Relaxed structures: MoSeTe

In strained MoSeTe, one Se atom in 8 was replaced by Cl or Sb. All runs used one cell of 24 atoms, in which the atoms and the lattice normal to the strained plane relaxed.

MoSeTe (P63mc), under +1% of biaxial strain in the (0001) plane, relaxed in PBE+D3(BJ) (VASP):
{"group": "P6_3mc", "cell": {"a": 3.42, "c": 13.103}, "sites": [["Mo", "2b", "1/3", "2/3", 0.7434], ["Se", "2b", "1/3", "2/3", 0.1207], ["Te", "2b", "1/3", "2/3", 0.3858]]}

MoSeTe (P63mc), under +1% of biaxial strain in the (0001) plane, relaxed in LDA (CP2K):
{"group": "P6_3mc", "cell": {"a": 3.42, "c": 13.221}, "sites": [["Mo", "2b", "1/3", "2/3", 0.7433], ["Se", "2b", "1/3", "2/3", 0.1234], ["Te", "2b", "1/3", "2/3", 0.3833]]}

Cl substituting for Se in MoSeTe (P63mc), under +1% of biaxial strain in the (0001) plane, 1 in 8, relaxed in PBE+D3(BJ) (VASP):
{"group": "P3m1", "cell": {"a": 6.84, "c": 13.075}, "sites": [["Cl", "1a", 0, 0, 0.6271], ["Mo", "1a", 0, 0, 0.2424], ["Mo", "1c", "2/3", "1/3", 0.7439], ["Mo", "3d", 0, 0.5, 0.2428], ["Mo", "3d", 0.1683, 0.3366, 0.7431], ["Se", "1c", "2/3", "1/3", 0.1196], ["Se", "3d", 0.1668, 0.3336, 0.1196], ["Se", "3d", 0.5004, 0.0009, 0.6203], ["Te", "1a", 0, 0, 0.8867], ["Te", "1c", "2/3", "1/3", 0.3856], ["Te", "3d", 0.002, 0.501, 0.8869], ["Te", "3d", 0.1665, 0.3329, 0.3855]]}

Cl substituting for Se in MoSeTe (P63mc), under +1% of biaxial strain in the (0001) plane, 1 in 8, relaxed in LDA (CP2K):
{"group": "P3m1", "cell": {"a": 6.84, "c": 13.16}, "sites": [["Cl", "1a", 0, 0, 0.6309], ["Mo", "1a", 0, 0, 0.2423], ["Mo", "1c", "2/3", "1/3", 0.7435], ["Mo", "3d", 0, 0.5, 0.2427], ["Mo", "3d", 0.1685, 0.337, 0.7426], ["Se", "1c", "2/3", "1/3", 0.1221], ["Se", "3d", 0.1668, 0.3337, 0.1221], ["Se", "3d", 0.5005, 0.001, 0.6226], ["Te", "1a", 0, 0, 0.8839], ["Te", "1c", "2/3", "1/3", 0.3835], ["Te", "3d", 0.0018, 0.5009, 0.8845], ["Te", "3d", 0.1665, 0.3329, 0.3834]]}

Sb substituting for Se in MoSeTe (P63mc), under +1% of biaxial strain in the (0001) plane, 1 in 8, relaxed in PBE+D3(BJ) (VASP):
{"group": "P3m1", "cell": {"a": 6.84, "c": 12.96}, "sites": [["Mo", "1a", 0, 0, 0.2435], ["Mo", "1c", "2/3", "1/3", 0.7439], ["Mo", "3d", 0.1703, 0.3405, 0.745], ["Mo", "3d", 0.5003, 0.0006, 0.2431], ["Sb", "1a", 0, 0, 0.6048], ["Se", "1c", "2/3", "1/3", 0.1198], ["Se", "3d", 0.0004, 0.5002, 0.621], ["Se", "3d", 0.1665, 0.333, 0.1198], ["Te", "1a", 0, 0, 0.8835], ["Te", "1c", "2/3", "1/3", 0.3878], ["Te", "3d", 0.1667, 0.3335, 0.3873], ["Te", "3d", 0.501, 0.002, 0.8894]]}

Sb substituting for Se in MoSeTe (P63mc), under +1% of biaxial strain in the (0001) plane, 1 in 8, relaxed in LDA (CP2K):
{"group": "P3m1", "cell": {"a": 6.84, "c": 13.069}, "sites": [["Mo", "1a", 0, 0, 0.2434], ["Mo", "1c", "2/3", "1/3", 0.7438], ["Mo", "3d", 0.1703, 0.3406, 0.7446], ["Mo", "3d", 0.5002, 0.0004, 0.2428], ["Sb", "1a", 0, 0, 0.6075], ["Se", "1c", "2/3", "1/3", 0.1225], ["Se", "3d", 0.0002, 0.5001, 0.6238], ["Se", "3d", 0.1664, 0.3329, 0.1225], ["Te", "1a", 0, 0, 0.8809], ["Te", "1c", "2/3", "1/3", 0.3851], ["Te", "3d", 0.1668, 0.3336, 0.3849], ["Te", "3d", 0.5009, 0.0018, 0.887]]}
